Relaxed structures: Bi2Se3

A uniaxial stress strained Bi2Se3 along [1-100]. Positive strain is tensile. The atoms and the rest of the lattice relaxed, so that the only stress is the imposed one.

Bi2Se3 (R-3m), -1.5% uniaxial strain along [1-100], relaxed in HSE06+D3 (VASP):
{"group": "C2/m", "cell": {"a": 7.052, "b": 4.151, "c": 10.143, "beta": 102.84}, "sites": [["Bi", "4i", 0.1011, 0.5, 0.8042], ["Se", "2a", 0, 0, 0], ["Se", "4i", 0.2159, 0, 0.6475]]}

Bi2Se3 (R-3m), -1.5% uniaxial strain along [1-100], relaxed in rev-vdW-DF2 (VASP):
{"group": "C2/m", "cell": {"a": 7.119, "b": 4.19, "c": 9.934, "beta": 103.26}, "sites": [["Bi", "4i", 0.0995, 0.5, 0.7988], ["Se", "2a", 0, 0, 0], ["Se", "4i", 0.2115, 0, 0.6344]]}

Bi2Se3 (R-3m), -1.5% uniaxial strain along [1-100], relaxed in r2SCAN+D3(BJ) (VASP):
{"group": "C2/m", "cell": {"a": 7.07, "b": 4.162, "c": 10.063, "beta": 102.95}, "sites": [["Bi", "4i", 0.1006, 0.5, 0.8021], ["Se", "2a", 0, 0, 0], ["Se", "4i", 0.2144, 0, 0.6427]]}

Bi2Se3 (R-3m), +1.5% uniaxial strain along [1-100], relaxed in HSE06+D3 (VASP):
{"group": "C2/m", "cell": {"a": 7.267, "b": 4.119, "c": 10.103, "beta": 104.39}, "sites": [["Bi", "4i", 0.1015, 0.5, 0.8039], ["Se", "2a", 0, 0, 0], ["Se", "4i", 0.2159, 0, 0.648]]}

Bi2Se3 (R-3m), +1.5% uniaxial strain along [1-100], relaxed in rev-vdW-DF2 (VASP):
{"group": "C2/m", "cell": {"a": 7.336, "b": 4.157, "c": 9.879, "beta": 104.87}, "sites": [["Bi", "4i", 0.0994, 0.5, 0.7982], ["Se", "2a", 0, 0, 0], ["Se", "4i", 0.2112, 0, 0.6341]]}

Bi2Se3 (R-3m), +1.5% uniaxial strain along [1-100], relaxed in r2SCAN+D3(BJ) (VASP):
{"group": "C2/m", "cell": {"a": 7.285, "b": 4.128, "c": 10.014, "beta": 104.55}, "sites": [["Bi", "4i", 0.1009, 0.5, 0.8016], ["Se", "2a", 0, 0, 0], ["Se", "4i", 0.2144, 0, 0.6427]]}

Bi2Se3 (R-3m), +3% uniaxial strain along [1-100], relaxed in HSE06+D3 (VASP):
{"group": "C2/m", "cell": {"a": 7.374, "b": 4.105, "c": 10.072, "beta": 105.05}, "sites": [["Bi", "4i", 0.1023, 0.5, 0.8036], ["Se", "2a", 0, 0, 0], ["Se", "4i", 0.2166, 0, 0.648]]}

Bi2Se3 (R-3m), +3% uniaxial strain along [1-100], relaxed in rev-vdW-DF2 (VASP):
{"group": "C2/m", "cell": {"a": 7.444, "b": 4.144, "c": 9.848, "beta": 105.64}, "sites": [["Bi", "4i", 0.0993, 0.5, 0.7978], ["Se", "2a", 0, 0, 0], ["Se", "4i", 0.211, 0, 0.634]]}

Bi2Se3 (R-3m), +3% uniaxial strain along [1-100], relaxed in r2SCAN+D3(BJ) (VASP):
{"group": "C2/m", "cell": {"a": 7.393, "b": 4.114, "c": 9.982, "beta": 105.28}, "sites": [["Bi", "4i", 0.101, 0.5, 0.8013], ["Se", "2a", 0, 0, 0], ["Se", "4i", 0.2144, 0, 0.6426]]}

Bi2Se3 (R-3m), +3% uniaxial strain along [1-100], other dimensions held, relaxed in HSE06+D3 (VASP):
{"group": "C2/m", "cell": {"a": 7.374, "b": 4.133, "c": 10.14, "beta": 104.03}, "sites": [["Bi", "4i", 0.1057, 0.5, 0.8057], ["Se", "2a", 0, 0, 0], ["Se", "4i", 0.2233, 0, 0.6523]]}

Bi2Se3 (R-3m), +3% uniaxial strain along [1-100], other dimensions held, relaxed in rev-vdW-DF2 (VASP):
{"group": "C2/m", "cell": {"a": 7.444, "b": 4.173, "c": 9.925, "beta": 104.48}, "sites": [["Bi", "4i", 0.1027, 0.5, 0.7999], ["Se", "2a", 0, 0, 0], ["Se", "4i", 0.2177, 0, 0.6384]]}

Bi2Se3 (R-3m), +3% uniaxial strain along [1-100], other dimensions held, relaxed in r2SCAN+D3(BJ) (VASP):
{"group": "C2/m", "cell": {"a": 7.393, "b": 4.144, "c": 10.06, "beta": 104.18}, "sites": [["Bi", "4i", 0.1044, 0.5, 0.8034], ["Se", "2a", 0, 0, 0], ["Se", "4i", 0.221, 0, 0.6471]]}
